Relaxed structures: RbCu4Se3

In RbCu4Se3, one Cu atom in 16 was replaced by Zn, Cd or Au. All runs used one cell of 32 atoms, in which the atoms and the lattice relaxed.

RbCu4Se3 (P4/mmm), relaxed in r2SCAN:
{"group": "P4/mmm", "cell": {"a": 4.009, "c": 10.019}, "sites": [["Cu", "4i", 0, 0.5, 0.3437], ["Rb", "1a", 0, 0, 0], ["Se", "1b", 0, 0, 0.5], ["Se", "2h", 0.5, 0.5, 0.2094]]}

RbCu4Se3 (P4/mmm), relaxed in PBEsol:
{"group": "P4/mmm", "cell": {"a": 3.956, "c": 9.901}, "sites": [["Cu", "4i", 0, 0.5, 0.343], ["Rb", "1a", 0, 0, 0], ["Se", "1b", 0, 0, 0.5], ["Se", "2h", 0.5, 0.5, 0.2061]]}

RbCu4Se3 (P4/mmm), relaxed in HSE06:
{"group": "P4/mmm", "cell": {"a": 4.05, "c": 10.041}, "sites": [["Cu", "4i", 0, 0.5, 0.3439], ["Rb", "1a", 0, 0, 0], ["Se", "1b", 0, 0, 0.5], ["Se", "2h", 0.5, 0.5, 0.2103]]}

Zn substituting for Cu in RbCu4Se3 (P4/mmm), 1 in 16, relaxed in r2SCAN:
32
Lattice="0 8.0292 0 -8.0418 0 0 4.0209 4.0146 10.0831" pbc="T T T"
Se -6.021 2.007 2.144
Se -2.02 2.007 2.144
Se -6.041 6.022 2.056
Se -2 6.022 2.056
Cu -5.841 4.071 3.439
Cu -2.201 4.071 3.439
Cu -4.021 6.022 3.403
Cu 0 6.022 3.402
Cu -5.841 7.972 3.439
Cu -2.201 7.972 3.439
Zn 0 2.007 3.512
Cu -4.021 2.007 3.582
Se 0 4.054 5.006
Se 0 7.99 5.006
Se -4.021 4.05 5.102
Se -4.021 7.994 5.102
Cu -1.916 4.028 6.619
Cu 1.916 4.028 6.619
Cu -1.916 8.016 6.619
Cu 1.916 8.016 6.619
Cu -4.021 10.036 6.581
Cu -4.021 6.022 6.667
Cu 0 6.022 6.723
Cu 0 10.036 6.653
Se -2.027 10.036 7.947
Se 2.027 10.036 7.947
Se -2.021 6.022 8.001
Se 2.021 6.022 8.001
Rb -4.021 4.009 10.054
Rb 0 4.008 10.061
Rb -4.021 8.035 10.054
Rb 0 8.036 10.061

Zn substituting for Cu in RbCu4Se3 (P4/mmm), 1 in 16, relaxed in PBEsol:
32
Lattice="0 7.9183 0 -7.9218 0 0 3.9609 3.9592 9.9685" pbc="T T T"
Se -5.941 5.939 1.982
Se -1.98 5.939 1.982
Se -5.913 1.98 2.107
Se -2.009 1.98 2.107
Cu -3.961 5.939 3.343
Cu 0 5.939 3.319
Cu -5.854 4.024 3.415
Cu -2.068 4.024 3.415
Cu -5.854 7.853 3.415
Cu -2.068 7.853 3.415
Zn 0 1.98 3.48
Cu -3.961 1.98 3.566
Se -3.961 4.023 5.014
Se 0 4.033 4.974
Se 0 7.844 4.974
Se -3.961 7.854 5.014
Cu -3.961 9.898 6.469
Cu 0 9.898 6.529
Cu -1.95 3.988 6.551
Cu 1.95 3.988 6.551
Cu -3.961 5.939 6.622
Cu -1.95 7.89 6.551
Cu 1.95 7.89 6.551
Cu 0 5.939 6.667
Se -1.994 9.898 7.859
Se 1.994 9.898 7.859
Se -1.988 5.939 7.965
Se 1.988 5.939 7.965
Rb -3.961 3.953 9.943
Rb -3.961 7.925 9.943
Rb 0 7.929 9.944
Rb 0 11.866 9.944

Zn substituting for Cu in RbCu4Se3 (P4/mmm), 1 in 16, relaxed in HSE06:
32
Lattice="0 8.1347 0 -8.1201 0 0 4.0601 4.0674 10.0799" pbc="T T T"
Se -6.089 6.101 2.07
Se -2.031 6.101 2.07
Se -6.088 2.034 2.152
Se -2.032 2.034 2.152
Cu -4.06 6.101 3.423
Cu 0 6.101 3.4
Zn 0 2.034 3.515
Cu -5.985 4.126 3.457
Cu -2.136 4.126 3.457
Cu -5.985 8.076 3.457
Cu -2.136 8.076 3.457
Cu -4.06 2.034 3.561
Se 0 4.095 5.024
Se 0 8.107 5.024
Se -4.06 4.096 5.068
Se -4.06 8.106 5.068
Cu -2.002 4.08 6.616
Cu 2.002 4.08 6.616
Cu -4.06 6.101 6.639
Cu -2.002 8.122 6.616
Cu 2.002 8.122 6.616
Cu -4.06 10.168 6.579
Cu 0 10.168 6.643
Cu 0 6.101 6.716
Se -2.043 10.168 7.938
Se 2.043 10.168 7.938
Se -2.041 6.101 7.984
Se 2.041 6.101 7.984
Rb -4.06 4.059 10.044
Rb -4.06 8.143 10.044
Rb 0 4.061 10.055
Rb 0 8.141 10.055

Cd substituting for Cu in RbCu4Se3 (P4/mmm), 1 in 16, relaxed in r2SCAN (doubtful: this method may have relaxed the cell to another structure than the given one):
32
Lattice="0 8.0802 0 -8.1436 0 0 4.0718 4.0401 10.1872" pbc="T T T"
Se -6.017 2.02 2.071
Se -2.126 2.02 2.071
Se -6.148 6.06 2.141
Se -1.996 6.06 2.141
Cu -5.56 4.042 3.264
Cu -2.583 4.042 3.264
Cu -5.56 8.078 3.264
Cu -2.583 8.078 3.264
Cu -4.072 6.06 3.499
Cu 0 6.06 3.501
Cd 0 2.02 3.627
Cu -4.072 2.02 3.705
Se -4.072 4.072 5.219
Se 0 4.193 5.178
Se 0 7.928 5.178
Se -4.072 8.048 5.219
Cu -1.9 4.073 6.711
Cu 1.9 4.073 6.711
Cu -1.9 8.047 6.711
Cu 1.9 8.047 6.711
Cu -4.072 10.1 6.684
Cu 0 10.1 6.727
Cu -4.072 6.06 6.77
Cu 0 6.06 6.939
Se -2.057 10.1 8.011
Se 2.057 10.1 8.011
Se -2.086 6.06 8.127
Se 2.086 6.06 8.127
Rb 0 8.128 10.09
Rb 0 12.072 10.09
Rb -4.072 8.109 10.174
Rb -4.072 12.091 10.174

Cd substituting for Cu in RbCu4Se3 (P4/mmm), 1 in 16, relaxed in PBEsol:
32
Lattice="0 7.9456 0 -7.9665 0 0 3.9833 3.9728 10.0277" pbc="T T T"
Se -5.982 5.959 1.996
Se -1.985 5.959 1.996
Se -5.836 1.986 2.056
Se -2.13 1.986 2.056
Cu -3.983 5.959 3.338
Cu 0 5.959 3.325
Cu -5.795 4.02 3.379
Cu -2.171 4.02 3.379
Cu -5.795 7.898 3.379
Cu -2.171 7.898 3.379
Cd 0 1.986 3.549
Cu -3.983 1.986 3.646
Se -3.983 4.057 5.059
Se 0 4.175 5.068
Se 0 7.743 5.068
Se -3.983 7.862 5.059
Cu -3.983 9.932 6.478
Cu -1.95 4.029 6.601
Cu 1.95 4.029 6.601
Cu -1.95 7.889 6.601
Cu 1.95 7.889 6.601
Cu 0 9.932 6.553
Cu -3.983 5.959 6.679
Cu 0 5.959 6.853
Se -2.011 9.932 7.86
Se 2.011 9.932 7.86
Se -2.035 5.959 8.06
Se 2.035 5.959 8.06
Rb -3.983 7.966 10.016
Rb 0 7.995 9.962
Rb -3.983 11.898 10.016
Rb 0 11.869 9.962

Cd substituting for Cu in RbCu4Se3 (P4/mmm), 1 in 16, relaxed in HSE06:
32
Lattice="0 8.1565 0 -8.1855 0 0 4.0928 4.0783 10.1356" pbc="T T T"
Se -6.026 2.039 2.1
Se -2.16 2.039 2.1
Se -6.149 6.117 2.09
Se -2.036 6.117 2.09
Cu -5.927 4.119 3.415
Cu -2.259 4.119 3.415
Cu -4.093 6.117 3.424
Cu 0 6.117 3.421
Cu -5.927 8.116 3.415
Cu -2.259 8.116 3.415
Cu -4.093 2.039 3.643
Cd 0 2.039 3.563
Se -4.093 4.122 5.111
Se 0 4.217 5.123
Se 0 8.018 5.123
Se -4.093 8.113 5.111
Cu -4.093 10.196 6.601
Cu -2.001 4.11 6.66
Cu 2.001 4.11 6.66
Cu -4.093 6.117 6.7
Cu -2.001 8.125 6.66
Cu 2.001 8.125 6.66
Cu 0 10.196 6.687
Cu 0 6.117 6.868
Se -2.066 10.196 7.95
Se 2.066 10.196 7.95
Se -2.085 6.117 8.065
Se 2.085 6.117 8.065
Rb -4.093 8.178 10.102
Rb 0 8.194 10.074
Rb -4.093 12.214 10.102
Rb 0 12.197 10.074

Au substituting for Cu in RbCu4Se3 (P4/mmm), 1 in 16, relaxed in r2SCAN:
32
Lattice="0 8.0246 0 -8.115 0 0 4.0575 4.0123 10.1151" pbc="T T T"
Se -5.736 2.006 2.164
Se -2.379 2.006 2.164
Se -6.092 6.018 2.161
Se -2.023 6.018 2.161
Au 0 2.006 2.648
Cu -4.057 6.018 3.438
Cu -6.177 4.003 3.517
Cu -1.938 4.003 3.517
Cu 0 6.018 3.489
Cu -6.177 8.034 3.517
Cu -1.938 8.034 3.517
Cu -4.057 2.006 3.932
Se -4.057 4.124 5.12
Se 0 4.057 5.119
Se -4.057 7.913 5.12
Se 0 7.98 5.119
Cu -2.046 4.059 6.64
Cu 2.046 4.059 6.64
Cu 0 6.018 6.62
Cu -2.046 7.978 6.64
Cu 2.046 7.978 6.64
Cu -4.057 10.031 6.597
Cu 0 10.031 6.597
Cu -4.057 6.018 6.837
Se -2.028 10.031 7.925
Se 2.028 10.031 7.925
Se -1.992 6.018 8.066
Se 1.992 6.018 8.066
Rb -4.057 8.086 10.032
Rb -4.057 11.976 10.032
Rb 0 8.101 10.054
Rb 0 11.96 10.054

Au substituting for Cu in RbCu4Se3 (P4/mmm), 1 in 16, relaxed in PBEsol:
32
Lattice="0 7.8932 0 -7.9831 0 0 3.9916 3.9466 10.0245" pbc="T T T"
Se -5.638 1.973 2.098
Se -2.345 1.973 2.098
Se -6.007 5.92 2.094
Se -1.976 5.92 2.094
Au 0 1.973 2.758
Cu -3.992 5.92 3.356
Cu -6.041 3.938 3.475
Cu -1.942 3.938 3.475
Cu 0 5.92 3.46
Cu -6.041 7.901 3.475
Cu -1.942 7.901 3.475
Cu -3.992 1.973 3.866
Se 0 3.977 5.062
Se -3.992 4.077 5.063
Se -3.992 7.763 5.063
Se 0 7.863 5.062
Cu -3.992 9.866 6.511
Cu -2.003 3.991 6.587
Cu 2.003 3.991 6.587
Cu 0 5.92 6.567
Cu -2.003 7.849 6.587
Cu 2.003 7.849 6.587
Cu 0 9.866 6.58
Cu -3.992 5.92 6.792
Se -2.013 9.866 7.887
Se 2.013 9.866 7.887
Se -1.952 5.92 8.027
Se 1.952 5.92 8.027
Rb 0 7.982 9.948
Rb 0 11.751 9.948
Rb -3.992 7.927 9.971
Rb -3.992 11.806 9.971

Au substituting for Cu in RbCu4Se3 (P4/mmm), 1 in 16, relaxed in HSE06:
32
Lattice="0 8.1099 0 -8.1791 0 0 4.0895 4.055 10.1358" pbc="T T T"
Se -5.816 2.027 2.156
Se -2.363 2.027 2.156
Se -6.138 6.082 2.174
Se -2.041 6.082 2.174
Au 0 2.027 2.725
Cu -6.163 4.052 3.528
Cu -2.016 4.052 3.528
Cu -4.09 6.082 3.472
Cu 0 6.082 3.497
Cu -6.163 8.113 3.528
Cu -2.016 8.113 3.528
Cu -4.09 2.027 3.884
Se -4.09 4.138 5.139
Se 0 4.102 5.107
Se -4.09 8.027 5.139
Se 0 8.063 5.107
Cu 0 6.082 6.618
Cu -4.09 10.137 6.648
Cu 0 10.137 6.613
Cu -2.019 4.085 6.658
Cu 2.019 4.085 6.658
Cu -2.019 8.08 6.658
Cu 2.019 8.08 6.658
Cu -4.09 6.082 6.803
Se -2.04 10.137 7.957
Se 2.04 10.137 7.957
Se -2.016 6.082 8.051
Se 2.016 6.082 8.051
Rb -4.09 8.163 10.055
Rb 0 8.174 10.08
Rb -4.09 12.112 10.055
Rb 0 12.101 10.08
